Relaxed structures: PtPdAg14

One point defect at a time was put into PtPdAg14: Ag vacancy (site 4 of 7); Pt-on-Ag antisite (site 5 of 7). The perfect cell has 32 atoms. Its lattice was held, and the atoms relaxed.

A neutral Ag vacancy (site 4 of 7) in PtPdAg14 (Amm2), 32-atom cell, relaxed in r2SCAN:
31
Lattice="0 -5.8149 0 9.455 0 0 0 0 9.8745" pbc="T T T"
Pt 9.453 -2.907 0.019
Ag 4.69 -4.373 0.91
Ag 4.69 -1.442 0.91
Ag 2.353 -2.907 1.693
Ag 7.12 -2.907 1.682
Ag 7.086 0 1.678
Ag 0.045 -4.386 2.447
Ag 0.045 -1.429 2.447
Ag 4.739 -2.907 3.357
Ag 4.728 0 3.363
Ag 2.344 -4.377 4.134
Ag 2.344 -1.438 4.134
Ag 7.155 -4.361 4.157
Ag 7.155 -1.454 4.157
Pd 0.028 -2.907 4.931
Pt 0.022 0 4.932
Ag 4.726 -4.362 5.827
Ag 4.726 -1.452 5.827
Ag 2.358 -2.907 6.629
Ag 7.092 -2.907 6.613
Ag 2.349 0 6.63
Ag 7.104 0 6.615
Ag 0.001 -4.357 7.408
Ag 0.001 -1.458 7.408
Ag 4.696 -2.907 8.316
Ag 4.705 0 8.315
Ag 7.112 -4.358 9.097
Ag 7.112 -1.457 9.097
Ag 2.304 -4.388 9.163
Ag 2.304 -1.427 9.163
Pd 9.42 0 9.869

A neutral Ag vacancy (site 4 of 7) in PtPdAg14 (Amm2), 32-atom cell, relaxed in PBEsol:
31
Lattice="0 -5.7506 0 9.3499 0 0 0 0 9.7475" pbc="T T T"
Pt 9.347 -2.875 0.013
Ag 4.64 -4.324 0.9
Ag 4.64 -1.427 0.9
Ag 2.327 -2.875 1.671
Ag 7.038 -2.875 1.662
Ag 7.011 0 1.659
Ag 0.043 -4.335 2.415
Ag 0.043 -1.415 2.415
Ag 4.687 -2.875 3.317
Ag 4.676 0 3.322
Ag 2.322 -4.328 4.08
Ag 7.067 -4.312 4.104
Ag 2.322 -1.422 4.08
Ag 7.067 -1.438 4.104
Pd 0.026 -2.875 4.863
Pt 0.018 0 4.867
Ag 4.673 -4.314 5.754
Ag 4.673 -1.437 5.754
Ag 2.331 -2.875 6.544
Ag 7.015 -2.875 6.53
Ag 2.324 0 6.545
Ag 7.024 0 6.532
Ag 0.001 -4.309 7.311
Ag 0.001 -1.441 7.311
Ag 4.646 -2.875 8.21
Ag 4.656 0 8.208
Ag 2.285 -4.337 9.042
Ag 7.029 -4.311 8.981
Ag 2.285 -1.413 9.042
Ag 7.029 -1.44 8.981
Pd 9.321 0 9.74

A neutral Pt-on-Ag antisite (site 5 of 7) in PtPdAg14 (Amm2), 32-atom cell, relaxed in r2SCAN:
32
Lattice="0 -5.8149 0 9.455 0 0 0 0 9.8745" pbc="T T T"
Pd 0 -5.814 0.04
Pt 0 -2.866 0.051
Ag 4.728 -4.365 0.896
Ag 4.728 -1.456 0.886
Ag 2.342 -2.902 1.69
Ag 7.113 -2.902 1.69
Ag 2.346 -0.007 1.687
Ag 7.109 -0.007 1.687
Ag 0 -4.361 2.481
Pt 0 -1.453 2.486
Ag 4.728 -2.915 3.36
Ag 4.728 -0.003 3.359
Ag 2.333 -4.366 4.173
Ag 7.122 -4.366 4.173
Ag 2.324 -1.463 4.15
Ag 7.131 -1.463 4.15
Pd 0 -2.908 4.931
Pt 0 -0.029 4.916
Ag 4.728 -4.363 5.83
Ag 4.728 -1.453 5.819
Ag 2.358 -2.906 6.617
Ag 7.097 -2.906 6.617
Ag 2.344 -0.001 6.614
Ag 7.111 -0.001 6.614
Ag 0 -4.357 7.413
Ag 0 -1.455 7.416
Ag 4.728 -5.81 8.295
Ag 4.728 -2.91 8.298
Ag 2.314 -4.353 9.109
Ag 7.141 -4.353 9.109
Ag 2.337 -1.447 9.089
Ag 7.118 -1.447 9.089

A neutral Pt-on-Ag antisite (site 5 of 7) in PtPdAg14 (Amm2), 32-atom cell, relaxed in PBEsol:
32
Lattice="0 -5.7506 0 9.3499 0 0 0 0 9.7475" pbc="T T T"
Pt 0 -2.84 0.042
Pd 0 -0.003 0.036
Ag 4.675 -4.316 0.886
Ag 4.675 -1.44 0.878
Ag 2.321 -2.871 1.668
Ag 7.029 -2.871 1.668
Ag 2.323 -0.006 1.666
Ag 7.027 -0.006 1.666
Ag 0 -4.313 2.446
Pt 0 -1.438 2.452
Ag 4.675 -2.882 3.319
Ag 4.675 -0.001 3.319
Ag 2.312 -4.317 4.117
Ag 7.038 -4.317 4.117
Ag 2.306 -1.444 4.097
Ag 7.044 -1.444 4.097
Pd 0 -2.872 4.863
Pt 0 -0.026 4.852
Ag 4.675 -1.437 5.749
Ag 4.675 -4.314 5.757
Ag 2.33 -2.874 6.533
Ag 7.019 -2.874 6.533
Ag 2.32 -0.001 6.531
Ag 7.03 -0.001 6.531
Ag 0 -4.31 7.316
Ag 0 -1.439 7.318
Ag 4.675 -5.747 8.191
Ag 4.675 -2.877 8.193
Ag 2.295 -4.307 8.991
Ag 7.055 -4.307 8.991
Ag 2.315 -1.432 8.974
Ag 7.035 -1.432 8.974
